Computed properties of LaCuMo2O6 (P4/mmm)

LaCuMo2O6 was modelled from LaAgTi2O6 (P4/mmm; itself made from SrTiO3 by substitution) by replacing Ag by Cu, then replacing Ti by Mo.

Method
We optimised the atoms and lattice with plane-wave PBE, keeping the symmetry. For comparison we relaxed it with the machine-learned potential CHGNet 0.3.0 and r2SCAN+D3(BJ).

Computing times, on virtual CPUs of a shared Intel Xeon (Granite Rapids) server
Method | k-points | One run
PBE | 9×9×5 | 81 s on 1 CPU
r2SCAN+D3(BJ) | 9×9×5 | 3 min on 2 CPUs
HSEsol | 5×5×3 | 2.9 min on 2 CPUs
CHGNet 0.3.0 | n/a | under 1 s on 1 CPU
One run is the wall time to compute the 10-atom cell from scratch, at fixed geometry with those k-points, plus any analysis of its bands, orbitals and charges, which differs between methods.

A machine-learned potential finds that this structure, once disturbed, distorts and gains at least 159 meV per atom. PBE: This metal's shear constants change too much with the k-mesh or smearing to give. The density of states is a broadened average over interpolated bands, and can be 20% or more from the value at the Fermi level itself.

Structure
{"space_group": "P4/mmm (No. 123)", "abc_angstrom": [3.966, 3.966, 7.894], "angles": [90, 90, 90], "sites": [["O", "4i", 0, 0.5, 0.2638], ["O", "1c", 0.5, 0.5, 0], ["O", "1d", 0.5, 0.5, 0.5], ["Mo", "2h", 0.5, 0.5, 0.2421], ["Cu", "1a", 0, 0, 0], ["La", "1b", 0, 0, 0.5]]}

Properties
Method | Formation energy (eV/atom) | Volume per atom (Å³) | Density of states at E_F (states/eV per atom) | Highest phonon at Γ (cm⁻¹)
PBE | −1.838 | 12.42 | 0.43 | 648
CHGNet 0.3.0 | n/a | 13.07 | n/a | 467
r2SCAN+D3(BJ) | −2.048 | 12.10 | 0.39 | n/a

It has no band gap in PBE.

Stability
At 0 K, PBE finds it unstable against strain.